Relaxed structures: MoRu12

Biaxial strain was applied to MoRu12 in the (001) plane. Positive strain is tensile. The atoms and the rest of the lattice relaxed, so that the only stress is the imposed one.

MoRu12 (Im-3), -0.75% biaxial strain in the (001) plane, relaxed in r2SCAN (VASP):
{"group": "Immm", "cell": {"a": 7.122, "b": 7.122, "c": 7.22}, "sites": [["Mo", "2a", 0, 0, 0], ["Ru", "8l", 0, 0.3189, 0.1864], ["Ru", "8m", 0.1862, 0, 0.3204], ["Ru", "8n", 0.1799, 0.3136, 0.5]]}

MoRu12 (Im-3), -0.75% biaxial strain in the (001) plane, relaxed in PBEsol (GPAW):
{"group": "Immm", "cell": {"a": 7.074, "b": 7.074, "c": 7.17}, "sites": [["Mo", "2a", 0, 0, 0], ["Ru", "8l", 0, 0.3188, 0.1858], ["Ru", "8m", 0.1856, 0, 0.3201], ["Ru", "8n", 0.18, 0.3142, 0.5]]}

MoRu12 (Im-3), +0.75% biaxial strain in the (001) plane, relaxed in r2SCAN (VASP):
{"group": "Immm", "cell": {"a": 7.132, "b": 7.229, "c": 7.229}, "sites": [["Mo", "2a", 0, 0, 0], ["Ru", "8l", 0, 0.3194, 0.1869], ["Ru", "8m", 0.1868, 0, 0.3207], ["Ru", "8n", 0.1808, 0.313, 0.5]]}

MoRu12 (Im-3), +0.75% biaxial strain in the (001) plane, relaxed in PBEsol (GPAW):
{"group": "Immm", "cell": {"a": 7.086, "b": 7.181, "c": 7.181}, "sites": [["Mo", "2a", 0, 0, 0], ["Ru", "8l", 0, 0.3192, 0.1861], ["Ru", "8m", 0.1861, 0, 0.3205], ["Ru", "8n", 0.1809, 0.3137, 0.5]]}

MoRu12 (Im-3), +1.5% biaxial strain in the (001) plane, relaxed in r2SCAN (VASP):
{"group": "Immm", "cell": {"a": 7.09, "b": 7.283, "c": 7.283}, "sites": [["Mo", "2a", 0, 0, 0], ["Ru", "8l", 0, 0.3189, 0.1873], ["Ru", "8m", 0.1871, 0, 0.3218], ["Ru", "8n", 0.1815, 0.3126, 0.5]]}

MoRu12 (Im-3), +1.5% biaxial strain in the (001) plane, relaxed in PBEsol (GPAW):
{"group": "Immm", "cell": {"a": 7.045, "b": 7.234, "c": 7.234}, "sites": [["Mo", "2a", 0, 0, 0], ["Ru", "8l", 0, 0.3186, 0.1863], ["Ru", "8m", 0.1863, 0, 0.3214], ["Ru", "8n", 0.1814, 0.3133, 0.5]]}

MoRu12 (Im-3), +1.5% biaxial strain in the (001) plane, other dimensions held, relaxed in r2SCAN (VASP):
{"group": "Immm", "cell": {"a": 7.176, "b": 7.283, "c": 7.283}, "sites": [["Mo", "2a", 0, 0, 0], ["Ru", "8l", 0, 0.3193, 0.1876], ["Ru", "8m", 0.1875, 0, 0.3208], ["Ru", "8n", 0.181, 0.3123, 0.5]]}

MoRu12 (Im-3), +1.5% biaxial strain in the (001) plane, other dimensions held, relaxed in PBEsol (GPAW):
{"group": "Immm", "cell": {"a": 7.127, "b": 7.234, "c": 7.234}, "sites": [["Mo", "2a", 0, 0, 0], ["Ru", "8l", 0, 0.3191, 0.1866], ["Ru", "8m", 0.1866, 0, 0.3206], ["Ru", "8n", 0.181, 0.3132, 0.5]]}
